Crystal record: Nb3V2CN4 (P3m1)

The starting structure is that of NbN (P-6m2), with 2/5 of the Nb replaced by V and 1/5 of the N replaced by C in one ordered arrangement.

Method
Structure relaxed by PBEsol in our DFT code. Relaxed separately: the hybrid HSE06 (our DFT code) and the machine-learned potential PET-OMat-S.

Computing times, on virtual CPUs of a shared AMD EPYC server
Method | k-points | One run
PBEsol (our DFT code) | 13×13×3 | 35 s on 1 CPU
r2SCAN (GPAW) | 13×13×3 | not given
HLE17 (VASP) | 13×13×3 | not given
HSE06 (our DFT code) | 12×12×3 | 50 s on 6 CPUs
PET-OMat-S | n/a | under 1 s on 1 CPU
PBEsol+DMFT (w2dynamics) | 16×16×4 | not given
One run is the wall time to compute the 10-atom cell from scratch, at fixed geometry with those k-points, plus any analysis of its bands, orbitals and charges, which differs between methods. DMFT's k-points and times are for primitive cells, which can have fewer atoms, and one run covers its bands and all the iterations of its loop.

The formation energy's elemental references include diamond-cubic C. HSE06 tends to make a metal's bands too wide and its moments too large, so a GGA is often nearer to measurement. The density of states is a broadened average over interpolated bands, and can be 20% or more from the value at the Fermi level itself.

Structure
The crystal is trigonal (P3m1). Its primitive cell in fractional coordinates:
a, b, c = 2.878, 2.878, 13.811 Å; α, β, γ = 90°, 90°, 120°
C 0.3333 0.6667 0.814
N 0.3333 0.6667 0.0027
N 0.3333 0.6667 0.1876
N 0.3333 0.6667 0.3954
N 0.3333 0.6667 0.6017
V 0.6667 0.3333 0.0933
V 0.6667 0.3333 0.9057
Nb 0.6667 0.3333 0.2912
Nb 0.6667 0.3333 0.4996
Nb 0.6667 0.3333 0.7088

Properties
Property | PBEsol | HSE06 | PET-OMat-S
Formation energy (eV/atom) | −1.072 | −1.023 | −0.945
Volume per atom (Å³) | 9.90 | 9.89 | 10.28
Bulk modulus (GPa) | n/a | n/a | 315
Density of states at E_F (states/eV per atom) | 0.39 | 0.24 | n/a

It has no band gap in PBEsol, and the states at the Fermi level are mainly V d and Nb d. It has none in HSE06 either. Dynamical mean-field theory (PBEsol+DMFT in w2dynamics; U = 3.1 eV and J = 0.48 eV on Nb d; U = 5.8 eV and J = 0.64 eV on V d; a static U of 6 eV on N p) describes the paramagnet at 600 K. Such results depend on U and J, and some true Mott insulators stay metals. The paramagnet is a Fermi liquid. It has a mass enhancement of 1.2 and no large unscreened d moment.

Stability
At 0 K, PET-OMat-S finds no imaginary vibration in a supercell of 40 atoms.